Relaxed structures: SrHfNi2Bi2

The amount of Al in SrHfNi2Bi2 was varied, by putting it in place of one Ni atom (4-fold site) in cells of 24 and 12 atoms. In each cell the atoms and the lattice relaxed.

Al substituting for Ni (4-fold site) in SrHfNi2Bi2 (R3m), 12.5% Al, relaxed in PBEsol (VASP):
{"group": "R3m", "cell": {"a": 8.813, "c": 25.168}, "sites": [["Al", "3a", 0, 0, 0.3567], ["Bi", "3a", 0, 0, 0.5151], ["Bi", "3a", 0, 0, 0.9949], ["Bi", "9b", 0.0042, 0.5021, 0.5125], ["Bi", "9b", 0.1717, 0.3435, 0.3253], ["Hf", "3a", 0, 0, 0.2456], ["Hf", "9b", 0.1679, 0.3358, 0.5853], ["Ni", "3a", 0, 0, 0.887], ["Ni", "9b", 0.0034, 0.5017, 0.8864], ["Ni", "9b", 0.1675, 0.335, 0.6825], ["Sr", "3a", 0, 0, 0.7528], ["Sr", "9b", 0.0077, 0.5039, 0.7573]]}

Al substituting for Ni (4-fold site) in SrHfNi2Bi2 (R3m), 25% Al, relaxed in PBEsol (VASP):
12
Lattice="2.1866 3.7872 0 -2.1866 3.7872 0 2.1866 -1.2624 17.656" pbc="T T T"
Bi 2.187 3.787 0.722
Hf 0 5.05 2.589
Ni 2.187 3.787 3.365
Bi 0 2.525 4.392
Sr 2.187 3.787 6.614
Ni 0 2.525 8.277
Bi 2.187 1.262 8.86
Hf 0 2.525 10.706
Ni 2.187 1.262 11.52
Bi 2.187 3.787 12.541
Sr 2.187 1.262 14.804
Al 2.187 3.787 17.131
